Relaxed structures: ZrAu3

Biaxial strain was applied to ZrAu3 in the (010) plane. Positive strain is tensile. The atoms and the rest of the lattice relaxed, so that the only stress is the imposed one.

ZrAu3 (Pmmn), relaxed in r2SCAN:
{"group": "Pmmn", "origin": 2, "cell": {"a": 4.841, "b": 6.139, "c": 4.916}, "sites": [["Au", "2b", 0.25, 0.75, 0.1605], ["Au", "4e", 0.25, 0.5034, 0.6653], ["Zr", "2a", 0.25, 0.25, 0.1615]]}

ZrAu3 (Pmmn), relaxed in PBEsol:
{"group": "Pmmn", "origin": 2, "cell": {"a": 4.797, "b": 6.063, "c": 4.89}, "sites": [["Au", "2b", 0.25, 0.75, 0.1623], ["Au", "4e", 0.25, 0.5033, 0.6661], ["Zr", "2a", 0.25, 0.25, 0.1623]]}

ZrAu3 (Pmmn), relaxed in r2SCAN+SOC:
{"group": "Pmmn", "origin": 2, "cell": {"a": 4.828, "b": 6.127, "c": 4.901}, "sites": [["Au", "2b", 0.25, 0.75, 0.1613], ["Au", "4e", 0.25, 0.5039, 0.6654], ["Zr", "2a", 0.25, 0.25, 0.1619]]}

ZrAu3 (Pmmn), relaxed in HSE06:
{"group": "Pmmn", "origin": 2, "cell": {"a": 4.839, "b": 6.124, "c": 4.911}, "sites": [["Au", "2b", 0.25, 0.75, 0.1621], ["Au", "4e", 0.25, 0.5036, 0.6658], ["Zr", "2a", 0.25, 0.25, 0.161]]}

ZrAu3 (Pmmn), -3% biaxial strain in the (010) plane, relaxed in r2SCAN:
{"group": "Pmmn", "origin": 2, "cell": {"a": 4.695, "b": 6.432, "c": 4.768}, "sites": [["Au", "2b", 0.25, 0.75, 0.1721], ["Au", "4e", 0.25, 0.504, 0.6763], ["Zr", "2a", 0.25, 0.25, 0.1741]]}

ZrAu3 (Pmmn), -3% biaxial strain in the (010) plane, relaxed in PBEsol:
{"group": "Pmmn", "origin": 2, "cell": {"a": 4.653, "b": 6.35, "c": 4.743}, "sites": [["Au", "2b", 0.25, 0.75, 0.1743], ["Au", "4e", 0.25, 0.5036, 0.6776], ["Zr", "2a", 0.25, 0.25, 0.1751]]}

ZrAu3 (Pmmn), -3% biaxial strain in the (010) plane, relaxed in HSE06:
{"group": "Pmmn", "origin": 2, "cell": {"a": 4.694, "b": 6.405, "c": 4.764}, "sites": [["Au", "2b", 0.25, 0.75, 0.1737], ["Au", "4e", 0.25, 0.5043, 0.677], ["Zr", "2a", 0.25, 0.25, 0.1744]]}

ZrAu3 (Pmmn), -1.5% biaxial strain in the (010) plane, relaxed in r2SCAN:
{"group": "Pmmn", "origin": 2, "cell": {"a": 4.768, "b": 6.271, "c": 4.842}, "sites": [["Au", "2b", 0.25, 0.75, 0.1656], ["Au", "4e", 0.25, 0.5041, 0.67], ["Zr", "2a", 0.25, 0.25, 0.1668]]}

ZrAu3 (Pmmn), -1.5% biaxial strain in the (010) plane, relaxed in PBEsol:
{"group": "Pmmn", "origin": 2, "cell": {"a": 4.725, "b": 6.192, "c": 4.816}, "sites": [["Au", "2b", 0.25, 0.75, 0.1674], ["Au", "4e", 0.25, 0.5038, 0.671], ["Zr", "2a", 0.25, 0.25, 0.1676]]}

ZrAu3 (Pmmn), -1.5% biaxial strain in the (010) plane, relaxed in HSE06:
{"group": "Pmmn", "origin": 2, "cell": {"a": 4.766, "b": 6.251, "c": 4.838}, "sites": [["Au", "2b", 0.25, 0.75, 0.1671], ["Au", "4e", 0.25, 0.5044, 0.6705], ["Zr", "2a", 0.25, 0.25, 0.1666]]}

ZrAu3 (Pmmn), +1.5% biaxial strain in the (010) plane, relaxed in r2SCAN:
{"group": "Pmmn", "origin": 2, "cell": {"a": 4.913, "b": 6.028, "c": 4.989}, "sites": [["Au", "2b", 0.25, 0.75, 0.1561], ["Au", "4e", 0.25, 0.5027, 0.6613], ["Zr", "2a", 0.25, 0.25, 0.157]]}

ZrAu3 (Pmmn), +1.5% biaxial strain in the (010) plane, relaxed in PBEsol:
{"group": "Pmmn", "origin": 2, "cell": {"a": 4.869, "b": 5.955, "c": 4.963}, "sites": [["Au", "2b", 0.25, 0.75, 0.158], ["Au", "4e", 0.25, 0.5026, 0.6622], ["Zr", "2a", 0.25, 0.25, 0.1578]]}

ZrAu3 (Pmmn), +1.5% biaxial strain in the (010) plane, relaxed in HSE06:
{"group": "Pmmn", "origin": 2, "cell": {"a": 4.911, "b": 6.018, "c": 4.985}, "sites": [["Au", "2b", 0.25, 0.75, 0.1581], ["Au", "4e", 0.25, 0.503, 0.6622], ["Zr", "2a", 0.25, 0.25, 0.1563]]}

ZrAu3 (Pmmn), +3% biaxial strain in the (010) plane, relaxed in r2SCAN:
{"group": "Pmmn", "origin": 2, "cell": {"a": 4.986, "b": 5.929, "c": 5.063}, "sites": [["Au", "2b", 0.25, 0.75, 0.1524], ["Au", "4e", 0.25, 0.5019, 0.6581], ["Zr", "2a", 0.25, 0.25, 0.1531]]}

ZrAu3 (Pmmn), +3% biaxial strain in the (010) plane, relaxed in PBEsol:
{"group": "Pmmn", "origin": 2, "cell": {"a": 4.941, "b": 5.854, "c": 5.036}, "sites": [["Au", "2b", 0.25, 0.75, 0.1543], ["Au", "4e", 0.25, 0.5018, 0.6589], ["Zr", "2a", 0.25, 0.25, 0.1539]]}

ZrAu3 (Pmmn), +3% biaxial strain in the (010) plane, relaxed in r2SCAN+SOC:
{"group": "Pmmn", "origin": 2, "cell": {"a": 4.973, "b": 5.909, "c": 5.048}, "sites": [["Au", "2b", 0.25, 0.75, 0.1533], ["Au", "4e", 0.25, 0.5021, 0.6582], ["Zr", "2a", 0.25, 0.25, 0.1532]]}

ZrAu3 (Pmmn), +3% biaxial strain in the (010) plane, relaxed in HSE06:
{"group": "Pmmn", "origin": 2, "cell": {"a": 4.984, "b": 5.919, "c": 5.059}, "sites": [["Au", "2b", 0.25, 0.75, 0.1539], ["Au", "4e", 0.25, 0.5017, 0.6588], ["Zr", "2a", 0.25, 0.25, 0.1523]]}

ZrAu3 (Pmmn), +3% biaxial strain in the (010) plane, other dimensions held, relaxed in r2SCAN:
{"group": "Pmmn", "origin": 2, "cell": {"a": 4.986, "b": 6.139, "c": 5.063}, "sites": [["Au", "2b", 0.25, 0.75, 0.1527], ["Au", "4e", 0.25, 0.5026, 0.6605], ["Zr", "2a", 0.25, 0.25, 0.1558]]}

ZrAu3 (Pmmn), +3% biaxial strain in the (010) plane, other dimensions held, relaxed in PBEsol:
{"group": "Pmmn", "origin": 2, "cell": {"a": 4.941, "b": 6.063, "c": 5.036}, "sites": [["Au", "2b", 0.25, 0.75, 0.1555], ["Au", "4e", 0.25, 0.5028, 0.6618], ["Zr", "2a", 0.25, 0.25, 0.1568]]}

ZrAu3 (Pmmn), +3% biaxial strain in the (010) plane, other dimensions held, relaxed in HSE06:
{"group": "Pmmn", "origin": 2, "cell": {"a": 4.984, "b": 6.124, "c": 5.059}, "sites": [["Au", "2b", 0.25, 0.75, 0.1555], ["Au", "4e", 0.25, 0.503, 0.6618], ["Zr", "2a", 0.25, 0.25, 0.155]]}
